Tetragonal W3Ir2Cu from first principles

W3Ir2Cu was built from W3Ir2Rh (P4/mmm) by replacing Rh by Cu.

How was it computed?
The geometry is from r2SCAN (500 eV cutoff) under symmetry constraints. Values from the hybrid HSE06 follow a separate relaxation.

Computing times, on virtual CPUs of a shared Intel Xeon server
Method | k-points | One run
r2SCAN | 13×13×3 | 51 s on 1 CPU
HSE06 | 11×11×3 | 56 s on 4 CPUs
One run is the wall time to compute the 6-atom cell from scratch, at fixed geometry with those k-points, plus any analysis of its bands, orbitals and charges, which differs between methods.

The plasma energy is the unscreened one, from the bands' slopes on the Fermi surface, which was sampled on a fine grid of its own, and not on the k-mesh. It is not the plasmon's energy, which is shifted by transitions between bands. Among metals that have been measured, Drude fits to optical data mostly come within 10% of such values for simple and noble metals. They are up to about 40% lower for transition metals and their compounds, and lower still for strongly correlated ones. The mean over directions is a root mean square, and can be far from the value in any one direction: here the values in the basal plane and along c differ by a factor of up to 1.8. Spin-orbit coupling can matter with Ir and W: in tests on metals with 5d elements, it lowered the plasma energy by 5% typically and 17% at most. The resistivity is only the part that phonons cause in a perfect, ordered crystal, by the Boltzmann equation with harmonic phonons and no thermal expansion. In tests, half of 74 compounds measured 1.1 to 2 times r2SCAN's value, or 1.2 to 2.1 times PBEsol's, in part from their defects. A quarter measured more, carbides often several times as much, and a few about a third less than was computed. Spin-orbit coupling is left out, and can matter with Ir or W: in tests with Ta, W, Re, Ir and Pt, leaving it out put the resistivity 4 to 36% low. The mean over directions is the inverse of the mean conductivity, and is near a polycrystal's value. HSE06 tends to make a metal's bands too wide and its moments too large, so a GGA is often nearer to measurement.

What does the calculation predict?
Method | Formation energy (eV/atom) | Volume per atom (Å³) | Resistivity from phonons at 300 K (mean over directions), in μΩ cm | Drude plasma energy (mean over directions), in eV
r2SCAN | −0.038 | 14.50 | 13.7 | 6.05
HSE06 | −0.038 | 14.41 | n/a | n/a

It has no band gap in r2SCAN. It has none in HSE06 either.

What is known of its stability?
At 0 K, r2SCAN finds no imaginary vibration in a supercell of 300 atoms.

Where are the atoms?
The crystal is tetragonal (P4/mmm). Its primitive cell in extended XYZ format, in Å:
6
Lattice="2.7509 0 0 0 2.7509 0 0 0 11.498" pbc="T T T"
Cu 1.375 1.375 5.749
W 0 0 0
W 0 0 3.917
W 0 0 7.581
Ir 1.375 1.375 1.95
Ir 1.375 1.375 9.548